Trigonal YSn2N3 from first principles

YSn2N3 was modelled from YHf2N3 (P-3m1) by replacing Hf by Sn.

How was it computed?
Structure relaxed by r2SCAN in our DFT code. Relaxed separately: the hybrid HSE06 (our DFT code), PBEsol (our DFT code) and the machine-learned potential PET-OMat-S.

Computing times, on virtual CPUs of a shared AMD EPYC server
Method | k-points | One run
r2SCAN (our DFT code) | 15×15×5 | 61 s on 1 CPU
r2SCAN (VASP) | 15×15×5 | not given
PBEsol (our DFT code) | 15×15×5 | 37 s on 1 CPU
r2SCAN+SOC (our DFT code) | 15×15×5 | 45 s on 2 CPUs
HISS (our DFT code) | 14×14×5 | 28 s on 8 CPUs
HSE06 (our DFT code) | 14×14×5 | 27 s on 8 CPUs
PET-OMat-S | n/a | under 1 s on 1 CPU
One run is the wall time to compute the 6-atom cell from scratch, at fixed geometry with those k-points, plus any analysis of its bands, orbitals and charges, which differs between methods.

A machine-learned potential finds that this structure, once disturbed, distorts and gains at least 199 meV per atom.

Where are the atoms?
The crystal is trigonal (P-3m1). Its primitive cell in extended XYZ format, in Å:
6
Lattice="0 1.7255 -2.9886 0 1.7255 2.9886 8.3845 0 0" pbc="T T T"
N 4.192 0 0
N 7.036 1.725 0.996
N 1.349 1.725 -0.996
Y 0 0 0
Sn 2.808 1.725 0.996
Sn 5.576 1.725 -0.996

Y has 6 N at 2.41 Å; Sn has 6 N at 2.43 to 2.47 Å.

What is known of its stability?
At 0 K, r2SCAN finds it unstable, with imaginary vibration at the zone centre (down to 545i cm⁻¹).

What does the calculation predict?
Property | r2SCAN | HSE06 | PBEsol | PET-OMat-S
Formation energy (eV/atom) | −0.203 | −0.025 | −0.269 | −0.199
Volume per atom (Å³) | 14.41 | 14.25 | 14.19 | 14.75
Bulk modulus (GPa) | n/a | 156 | 150 | 133
Shear modulus (GPa) | n/a | 41 | 54 | 41
Debye temperature from elasticity (K) | n/a | 330 | 377 | 332
Highest TO phonon at Γ (cm⁻¹) | 513 | 527 | 501 | 468

It has no band gap in r2SCAN. It has none in HISS or HSE06 either. In VASP, r2SCAN gives a formation energy of −0.246 eV/atom. VdW-DF2 in the program VASP disagrees on the volume per atom, giving 15.89 Å³.